TiWSn6 (C2/m)

This crystal was built from TiWGa6 (C2/m; itself made from TaGa3 by substitution) by replacing Ga by Sn.

Structure relaxed by PBE in the program VASP. Also run on that structure: r2SCAN (VASP) and all-electron LDA (FLEUR). Relaxed separately: the machine-learned potential PET-OMat-S.

Computing times, on virtual CPUs of a shared server
Method | k-points | One run
PBE (VASP) | 10×10×5 | not given
LDA (FLEUR) | 10×10×5 | 29 min on 8 CPUs
r2SCAN (VASP) | 10×10×5 | not given
PET-OMat-S | n/a | under 1 s on 1 CPU
One run is the wall time to compute the 8-atom cell from scratch, at fixed geometry with those k-points, plus any analysis of its bands, orbitals and charges, which differs between methods.

The cell's proportions changed by 35% as it relaxed. A machine-learned potential finds that this structure, once disturbed, distorts and gains at least 212 meV per atom. The density of states is a broadened average over interpolated bands, and can be 20% or more from the value at the Fermi level itself. The spins were started parallel, and another order may lie lower.

Formation energy (eV/atom): PBE gives 0.350, PET-OMat-S gives 0.337
Spin moment per atom (μB): PBE gives 0.06, r2SCAN gives 0.09, LDA gives 0.00
Volume per atom (Å³): PBE gives 22.66, PET-OMat-S gives 22.78
Density of states at E_F (states/eV per atom): PBE gives 0.80, r2SCAN gives 0.69, LDA gives 0.84

It has no band gap in PBE, and the states at the Fermi level are mainly Ti d and W d.

At 0 K, PET-OMat-S finds it unstable, with imaginary vibration at the zone centre (down to 125i cm⁻¹). In PBE it is unstable against its elements.

The crystal is monoclinic, C2/m (No. 12), with a = 10.203 Å, b = 5.070 Å, c = 7.555 Å, β = 111.9°. Its sites are Ti 2c (0, 0, 1/2); Sn 4i (0.5005, 0, 0.230), 4i (0.2459, 0, 0.371), 4i (0.7692, 0, 0.133); W 2a (0, 0, 0).